Fe2Co2PtNi3 (P4mm)

The starting structure is that of Ni3Fe (Pm-3m), with 1/6 of the Ni replaced by Pt and 1/3 of the Ni replaced by Co in one ordered arrangement.

How was it computed?
The geometry is from PBE (420 eV cutoff) under symmetry constraints. Values from the machine-learned potential MACE-MPA-0 follow a separate relaxation.

Computing times, on virtual CPUs of a shared Intel Xeon (Granite Rapids) server
Method | k-points | One run
PBE | 10×10×5 | 2 min on 4 CPUs
MACE-MPA-0 | n/a | under 1 s on 1 CPU
One run is the wall time to compute the 8-atom cell from scratch, at fixed geometry with those k-points, plus any analysis of its bands, orbitals and charges, which differs between methods.

The density of states is a broadened average over interpolated bands, and can be 20% or more from the value at the Fermi level itself. The spins were started parallel, and another order may lie lower.

Where are the atoms?
The crystal is tetragonal (P4mm). Its primitive cell in JSON:
{"lattice_angstrom": [[0.0, 3.6287, 0.0], [0.0, 0.0, 3.6287], [7.1731, 0.0, 0.0]], "species": ["Fe", "Fe", "Co", "Co", "Ni", "Ni", "Ni", "Pt"], "fractional": [[0.0, 0.0, 0.0041], [0.0, 0.0, 0.4935], [0.0, 0.5, 0.2398], [0.5, 0.0, 0.2398], [0.0, 0.5, 0.7608], [0.5, 0.5, 0.9989], [0.5, 0.0, 0.7608], [0.5, 0.5, 0.5023]]}

What does the calculation predict?
Property | PBE | MACE-MPA-0
Formation energy (eV/atom) | −0.100 | −0.090
Spin moment per atom (μB) | 1.40 | n/a
Volume per atom (Å³) | 11.81 | 11.91
Bulk modulus (GPa) | n/a | 196
Density of states at E_F (states/eV per atom) | 0.69 | n/a

It has no band gap in PBE, and the states at the Fermi level are mainly Ni d and Co d.

What is known of its stability?
At 0 K, MACE-MPA-0 finds no imaginary vibration in a supercell of 32 atoms.